Relaxed structures: Pb2FeNbO6

Biaxial strain was applied to Pb2FeNbO6 in the (100) plane. Positive strain is tensile. Indices refer to the conventional cell of the ordered crystal (P4/mmm). The atoms and the rest of the lattice relaxed, so that the only stress is the imposed one.

Pb2FeNbO6 (P4/mmm), -1% biaxial strain in the (100) plane, spin-polarized, relaxed in PBE (VASP):
{"group": "Pmmm", "cell": {"a": 3.948, "b": 4.015, "c": 8.121}, "sites": [["Fe", "1c", 0, 0, 0.5], ["Nb", "1a", 0, 0, 0], ["O", "1b", 0.5, 0, 0], ["O", "1d", 0.5, 0, 0.5], ["O", "1e", 0, 0.5, 0], ["O", "1g", 0, 0.5, 0.5], ["O", "2q", 0, 0, 0.2442], ["Pb", "2t", 0.5, 0.5, 0.281]]}

Pb2FeNbO6 (P4/mmm), -0.5% biaxial strain in the (100) plane, spin-polarized, relaxed in PBE (VASP):
{"group": "Pmmm", "cell": {"a": 3.968, "b": 4.001, "c": 8.162}, "sites": [["Fe", "1c", 0, 0, 0.5], ["Nb", "1a", 0, 0, 0], ["O", "1b", 0.5, 0, 0], ["O", "1d", 0.5, 0, 0.5], ["O", "1e", 0, 0.5, 0], ["O", "1g", 0, 0.5, 0.5], ["O", "2q", 0, 0, 0.2434], ["Pb", "2t", 0.5, 0.5, 0.2811]]}

Pb2FeNbO6 (P4/mmm), +0.5% biaxial strain in the (100) plane, spin-polarized, relaxed in PBE (VASP):
{"group": "Pmmm", "cell": {"a": 3.974, "b": 4.008, "c": 8.244}, "sites": [["Fe", "1c", 0, 0, 0.5], ["Nb", "1a", 0, 0, 0], ["O", "1b", 0.5, 0, 0], ["O", "1d", 0.5, 0, 0.5], ["O", "1e", 0, 0.5, 0], ["O", "1g", 0, 0.5, 0.5], ["O", "2q", 0, 0, 0.242], ["Pb", "2t", 0.5, 0.5, 0.2814]]}

Pb2FeNbO6 (P4/mmm), +1% biaxial strain in the (100) plane, spin-polarized, relaxed in PBE (VASP):
{"group": "Pmmm", "cell": {"a": 3.961, "b": 4.028, "c": 8.285}, "sites": [["Fe", "1c", 0, 0, 0.5], ["Nb", "1a", 0, 0, 0], ["O", "1b", 0.5, 0, 0], ["O", "1d", 0.5, 0, 0.5], ["O", "1e", 0, 0.5, 0], ["O", "1g", 0, 0.5, 0.5], ["O", "2q", 0, 0, 0.2414], ["Pb", "2t", 0.5, 0.5, 0.2815]]}

Pb2FeNbO6 (P4/mmm), +1% biaxial strain in the (100) plane, other dimensions held, spin-polarized, relaxed in PBE (VASP):
{"group": "Pmmm", "cell": {"a": 3.988, "b": 4.028, "c": 8.285}, "sites": [["Fe", "1c", 0, 0, 0.5], ["Nb", "1a", 0, 0, 0], ["O", "1b", 0.5, 0, 0], ["O", "1d", 0.5, 0, 0.5], ["O", "1e", 0, 0.5, 0], ["O", "1g", 0, 0.5, 0.5], ["O", "2q", 0, 0, 0.2412], ["Pb", "2t", 0.5, 0.5, 0.2816]]}
